Computed properties of SnSi4Ge4C (Cm)

This crystal was built from SnSi4Ge5 (Cm; itself made from SiGe by substitution) by replacing 20% of the Ge by C in an ordered pattern.

We optimised the atoms and lattice with plane-wave PBE in VASP, keeping the symmetry. For comparison we relaxed it with the machine-learned potential PET-OMAD-S.

Computing times, on virtual CPUs of a shared server
Method | k-points | One run
PBE (VASP) | 8×8×8 | 2.9 min on 8 CPUs
r2SCAN (VASP) | 8×8×8 | 8.5 min on 6 CPUs
PET-OMAD-S | n/a | under 1 s on 1 CPU
One run is the wall time to compute the 10-atom cell from scratch, at fixed geometry with those k-points, plus any analysis of its bands, orbitals and charges, which differs between methods.

The density of states is a broadened average over interpolated bands, and can be 20% or more from the value at the Fermi level itself. The formation energy's elemental references include diamond-cubic C.

The crystal is monoclinic (Cm). Its primitive cell in JSON:
{"lattice_angstrom": [[0.0, 0.0, -3.8463], [-4.4648, -4.4889, 1.9232], [-7.1382, 4.591, -1.9232]], "species": ["Si", "Si", "Si", "Si", "C", "Ge", "Ge", "Ge", "Ge", "Sn"], "fractional": [[0.9627, 0.9732, 0.0477], [0.2285, 0.7992, 0.3422], [0.6199, 0.4565, 0.2167], [0.7852, 0.1744, 0.6041], [0.7559, 0.7535, 0.2418], [0.9759, 0.5495, 0.5976], [0.1293, 0.3438, 0.0852], [0.349, 0.1389, 0.4409], [0.545, 0.9681, 0.8782], [0.3987, 0.5928, 0.7955]]}

Property | PBE | PET-OMAD-S
Formation energy (eV/atom) | 0.198 | 0.167
Volume per atom (Å³) | 20.21 | 19.50
Bulk modulus (GPa) | n/a | 83
Density of states within 0.4 eV of E_F (states/eV per atom) | 0.10 | n/a

It has no band gap in PBE.

At 0 K, PET-OMAD-S finds no imaginary vibration in a supercell of 40 atoms. In PBE it is unstable against its elements.